AlMoN2 (P63/mmc)

This crystal was derived from CrMoN2 (P63/mmc; itself made from MoN by substitution) by replacing Cr by Al.

The geometry is from PBE (VASP, 520 eV cutoff) under symmetry constraints. Values from the machine-learned potential PET-OMat-S follow a separate relaxation.

Computing times, on virtual CPUs of a shared server
Method | k-points | One run
PBE (VASP) | 16×16×4 | 74 s on 1 CPU
LAK (VASP) | 16×16×4 | 5.1 min on 1 CPU
PET-OMat-S | n/a | under 1 s on 1 CPU
One run is the wall time to compute the 8-atom cell from scratch, at fixed geometry with those k-points, plus any analysis of its bands, orbitals and charges, which differs between methods.

A machine-learned potential finds that this structure, once disturbed, distorts and gains at least 247 meV per atom. The density of states is a broadened average over interpolated bands, and can be 20% or more from the value at the Fermi level itself.

Property | PBE | PET-OMat-S
Formation energy (eV/atom) | −0.494 | −0.554
Volume per atom (Å³) | 9.51 | 9.46
Density of states at E_F (states/eV per atom) | 0.31 | n/a

It has no band gap in PBE, and the states at the Fermi level are mainly Mo d. Local-orbital AM05 in the program SIESTA disagrees on the formation energy, giving −0.763 eV/atom.

At 0 K, PET-OMat-S finds almost no stiffness against one strain.

The crystal is hexagonal (P63/mmc). Its primitive cell in fractional coordinates:
a, b, c = 2.827, 2.827, 10.992 Å; α, β, γ = 90°, 90°, 120°
N 0.3333 0.6667 0.366
N 0.6667 0.3333 0.634
N 0.6667 0.3333 0.866
N 0.3333 0.6667 0.134
Al 0 0 0.25
Al 0 0 0.75
Mo 0 0 0.5
Mo 0 0 0